Relaxed structures: TlFeSe2

Films of TlFeSe2 with (100) faces were cut to different thicknesses. Each has the bulk's composition, and bare surfaces. The in-plane lattice was held at the bulk's, and all atoms relaxed.

TlFeSe2 (C2/m), not the ground state, relaxed in PBEsol (doubtful):
{"group": "C2/m", "cell": {"a": 11.647, "b": 5.193, "c": 6.857, "beta": 117.91}, "sites": [["Fe", "4g", 0, 0.2487, 0], ["Se", "4i", 0.0373, 0.5, 0.2886], ["Se", "4i", 0.1717, 0, 0.0742], ["Tl", "4i", 0.1782, 0, 0.6224]]}

The (100) surface of TlFeSe2 (C2/m), 5.1 Å film, spin-polarized, relaxed in PBEsol:
8
Lattice="5.1934 0 0 0 6.8553 0 0 0 16.6738" pbc="T T F"
Se 2.597 4.282 6.5
Tl 2.597 1.366 6.715
Se 0 2.318 8.322
Fe 1.312 4.126 8.337
Fe 3.882 4.126 8.337
Se 0 5.934 8.352
Tl 2.597 0.03 9.959
Se 2.597 3.97 10.173

The (100) surface of TlFeSe2 (C2/m), 10.3 Å film, not the ground state, relaxed in PBEsol (doubtful):
16
Lattice="5.1934 0 0 0 6.8553 0 0 0 21.8204" pbc="T T F"
Tl 2.597 1.641 6.454
Se 2.597 4.572 6.622
Se 0 2.295 8.053
Fe 1.311 4.093 8.389
Fe 3.882 4.093 8.389
Se 0 5.847 8.789
Tl 2.597 0.573 10.115
Se 2.597 3.69 10.163
Se 0 1.832 11.657
Tl 0 4.949 11.705
Se 2.597 6.531 13.032
Fe 1.286 1.429 13.431
Fe 3.908 1.429 13.431
Se 2.597 3.227 13.767
Se 0 0.95 15.198
Tl 0 3.881 15.366

The (100) surface of TlFeSe2 (C2/m), 15.4 Å film, not the ground state, relaxed in PBEsol (doubtful):
24
Lattice="5.1934 0 0 0 6.8553 0 0 0 26.967" pbc="T T F"
Tl 2.597 1.607 6.486
Se 2.597 4.538 6.615
Se 0 2.29 8.081
Fe 1.311 4.092 8.388
Fe 3.883 4.092 8.388
Se 0 5.854 8.749
Tl 2.597 0.606 10.126
Se 2.597 3.716 10.174
Se 0 1.852 11.726
Tl 0 4.99 11.652
Se 2.597 6.488 13.067
Fe 1.288 1.397 13.484
Fe 3.905 1.397 13.484
Se 2.597 3.161 13.9
Se 0 0.941 15.241
Tl 0 4.658 15.315
Tl 2.597 2.187 16.841
Se 2.597 5.932 16.793
Se 0 3.795 18.218
Fe 1.311 5.557 18.579
Fe 3.883 5.557 18.579
Se 0 0.503 18.886
Se 2.597 5.11 20.352
Tl 2.597 1.186 20.481
